Trigonal RuBi6O12 from first principles

The starting structure is a calculated one from the Alexandria database (agm006089547).

We optimised the atoms and lattice with plane-wave r2SCAN in VASP, keeping the symmetry. For comparison we relaxed it with PBEsol (VASP) and the machine-learned potential CHGNet 0.3.0.

Computing times, on virtual CPUs of a shared AMD EPYC server
Method | k-points | One run
r2SCAN (VASP) | 5×5×5 | not given
PBEsol (VASP) | 5×5×5 | not given
MVS (VASP) | 5×5×5 | not given
HSE06 (VASP) | 3×3×3 | not given
CHGNet 0.3.0 | n/a | under 1 s on 1 CPU
PBEsol+DMFT (w2dynamics) | 6×6×6 | 19 min on 8 CPUs
One run is the wall time to compute the 19-atom cell from scratch, at fixed geometry with those k-points, plus any analysis of its bands, orbitals and charges, which differs between methods. DMFT's k-points and times are for primitive cells, which can have fewer atoms, and one run covers its bands and all the iterations of its loop.

r2SCAN tends to overstate a metal's moments. The density of states is a broadened average over interpolated bands, and can be 20% or more from the value at the Fermi level itself. The spins were started parallel, and another order may lie lower.

Property | Method and value
Formation energy (eV/atom) | r2SCAN gives −1.252, PBEsol gives −1.233
Spin moment per atom (μB) | r2SCAN gives 0.11, PBEsol gives 0.09
Volume per atom (Å³) | r2SCAN gives 14.96, PBEsol gives 14.61, CHGNet 0.3.0 gives 15.61
Density of states within 0.4 eV of E_F (states/eV per atom) | r2SCAN gives 0.19, PBEsol gives 0.27

It has no band gap in r2SCAN, and the states at the Fermi level are mainly O p and Ru d. Dynamical mean-field theory (PBEsol+DMFT in w2dynamics; U = 4.8 eV and J = 0.62 eV on Ru d; a static U of 8 eV on O p) describes the paramagnet at 600 K. Such results depend on U and J, and some true Mott insulators stay metals. The paramagnet is a metal whose quasiparticles are damped, so its mass enhancement is rough. It has a mass enhancement of 2.2 and unscreened d moments of up to 1.5 μB.

At 0 K, CHGNet 0.3.0 finds it unstable, with imaginary vibration at the zone centre (down to 66i cm⁻¹).

The crystal is trigonal (R-3). Its primitive cell in POSCAR format:
RuBi6O12
1.0
5.1322 2.9631 3.1148
-5.1322 2.9631 3.1148
0 -5.9261 3.1148
O Ru Bi
12 1 6
Direct
0.571 0.8164 0.4466
0.429 0.1836 0.5534
0.8164 0.4466 0.571
0.1836 0.5534 0.429
0.4466 0.571 0.8164
0.5534 0.429 0.1836
0.0672 0.2906 0.9838
0.9328 0.7094 0.0162
0.2906 0.9838 0.0672
0.7094 0.0162 0.9328
0.9838 0.0672 0.2906
0.0162 0.9328 0.7094
0 0 0
0.2921 0.5867 0.1452
0.7079 0.4133 0.8548
0.5867 0.1452 0.2921
0.4133 0.8548 0.7079
0.1452 0.2921 0.5867
0.8548 0.7079 0.4133